Computed properties of ZrNb3CN3 (Amm2)

The starting structure is that of NbN (Fm-3m), with 1/4 of the N replaced by C and 1/4 of the Nb replaced by Zr in one ordered arrangement.

Method
Our DFT code relaxed the cell in r2SCAN, with our DFT code's soft PAW datasets, plane waves to 500 eV, Gaussian smearing of 0.1 eV. A copy was also relaxed with PBEsol (our DFT code) and the machine-learned potential PET-OMAD-S.

Computing times, on virtual CPUs of a shared AMD EPYC server
Method | k-points | One run
r2SCAN (our DFT code) | 12×7×7 | 71 s on 1 CPU
r2SCAN (GPAW) | 12×7×7 | not given
PBEsol (our DFT code) | 12×7×7 | 44 s on 1 CPU
TM (VASP) | 12×7×7 | not given
rSCAN (VASP) | 12×7×7 | not given
HSE06 (our DFT code) | 10×6×6 | 63 s on 4 CPUs
PET-OMAD-S | n/a | under 1 s on 1 CPU
One run is the wall time to compute the 8-atom cell from scratch, at fixed geometry with those k-points, plus any analysis of its bands, orbitals and charges, which differs between methods.

The formation energy's elemental references include diamond-cubic C. The density of states is a broadened average over interpolated bands, and can be 20% or more from the value at the Fermi level itself.

Structure
The crystal is orthorhombic (Amm2). Its primitive cell in extended XYZ format, in Å:
8
Lattice="3.1757 0 0 0 4.4939 3.1633 0 -4.4939 3.1633" pbc="T T T"
C 0 0 3.186
N 0 0 0.052
N 1.588 -2.27 4.7
N 1.588 2.27 4.7
Zr 1.588 0 4.776
Nb 0 -2.092 3.111
Nb 0 2.092 3.111
Nb 1.588 0 1.671

Properties
Property | Method and value
Formation energy (eV/atom) | r2SCAN gives −1.224, PBEsol gives −1.216, PET-OMAD-S gives −1.251
Volume per atom (Å³) | r2SCAN gives 11.29, PBEsol gives 11.01, PET-OMAD-S gives 11.01
Bulk modulus (GPa) | PBEsol gives 296, PET-OMAD-S gives 266
Density of states at E_F (states/eV per atom) | r2SCAN gives 0.28, PBEsol gives 0.35
Shear modulus (GPa) | PBEsol gives 173, PET-OMAD-S gives 143
Debye temperature from elasticity (K) | PBEsol gives 692, PET-OMAD-S gives 631

It has no band gap in r2SCAN, and the states at the Fermi level are mainly Nb d. It has none in HSE06 either.

Stability
At 0 K, PBEsol finds an imaginary vibration in a supercell of 128 atoms, which may only come from too few k-points.